Relaxed structures: RbLaCuO3

In RbLaCuO3 at 2 GPa, every Cu atom was replaced by Mn or Ni. Each began in the structure of RbLaCuO3, and the atoms and the lattice relaxed at 2 GPa within its symmetry.

RbLaMnO3 (Imm2), at 2 GPa, spin-polarized, relaxed in PBEsol (VASP):
{"group": "Imm2", "cell": {"a": 3.713, "b": 3.863, "c": 12.353}, "sites": [["La", "2b", 0, 0.5, 0.3504], ["Mn", "2b", 0, 0.5, 0.0077], ["O", "2a", 0, 0, 0.9844], ["O", "2b", 0, 0.5, 0.1606], ["O", "2b", 0, 0.5, 0.8528], ["Rb", "2b", 0, 0.5, 0.6441]]}

RbLaNiO3 (Imm2), at 2 GPa, relaxed in PBEsol (VASP):
{"group": "Imm2", "cell": {"a": 3.741, "b": 3.803, "c": 12.15}, "sites": [["La", "2b", 0, 0.5, 0.3495], ["Ni", "2b", 0, 0.5, 0.0088], ["O", "2a", 0, 0, 0.9812], ["O", "2b", 0, 0.5, 0.165], ["O", "2b", 0, 0.5, 0.8545], ["Rb", "2b", 0, 0.5, 0.6411]]}
